Crystal record: VCoSiGe (P21/m)

This crystal was derived from HfCoGe2 (P4/nmm) by replacing Hf by V, then making a 2 + 2 superlattice of Ge and Si (100) planes (on the ordered crystal's own axes).

Structure relaxed by r2SCAN in our DFT code. Relaxed separately: the hybrid HSE06 (our DFT code) and PBEsol (our DFT code).

Computing times, on virtual CPUs of a shared AMD EPYC server
Method | k-points | One run
r2SCAN (our DFT code) | 9×4×4 | 1.9 min on 1 CPU
r2SCAN (VASP) | 9×4×4 | not given
PBEsol (our DFT code) | 9×4×4 | 77 s on 1 CPU
r2SCAN (our DFT code, second run) | 9×4×4 | 83 s on 1 CPU
HSE06 (our DFT code) | 9×4×4 | 79 s on 8 CPUs
HISS (our DFT code) | 9×4×4 | 81 s on 8 CPUs
One run is the wall time to compute the 16-atom cell from scratch, at fixed geometry with those k-points, plus any analysis of its bands, orbitals and charges, which differs between methods.

The properties listed below are for a state with no moment on Co. HSE06 tends to make a metal's bands too wide and its moments too large, so a GGA is often nearer to measurement. The density of states is a broadened average over interpolated bands, and can be 20% or more from the value at the Fermi level itself.

Property | Method and value
Formation energy (eV/atom) | r2SCAN gives −0.221, HSE06 gives −0.180, PBEsol gives −0.371
Volume per atom (Å³) | r2SCAN gives 12.80, HSE06 gives 12.62, PBEsol gives 12.63
Density of states within 0.4 eV of E_F (states/eV per atom) | r2SCAN gives 0.69, HSE06 gives 0.40, PBEsol gives 0.77

It has no band gap in r2SCAN, and the states at the Fermi level are mainly V d and Co d. It has none in HSE06 or HISS either. GAM in the program VASP disagrees on the formation energy, giving −0.505 eV/atom.

At 0 K, PBEsol finds no imaginary vibration at the zone centre.

data_VCoSiGe
_symmetry_space_group_name_H-M 'P21/m'
_symmetry_Int_Tables_number 11
_cell_length_a 7.154
_cell_length_b 3.565
_cell_length_c 8.029
_cell_angle_alpha 90
_cell_angle_beta 90.05
_cell_angle_gamma 90
loop_
_atom_site_label
_atom_site_fract_x
_atom_site_fract_y
_atom_site_fract_z
Co1 0.123 0.25 0.9985
Co2 0.6273 0.25 0.0022
Si1 0.117 0.25 0.4996
Ge1 0.6328 0.25 0.4994
Si2 0.876 0.25 0.1725
Ge2 0.3744 0.25 0.1815
V1 0.1159 0.75 0.2639
V2 0.3648 0.25 0.7392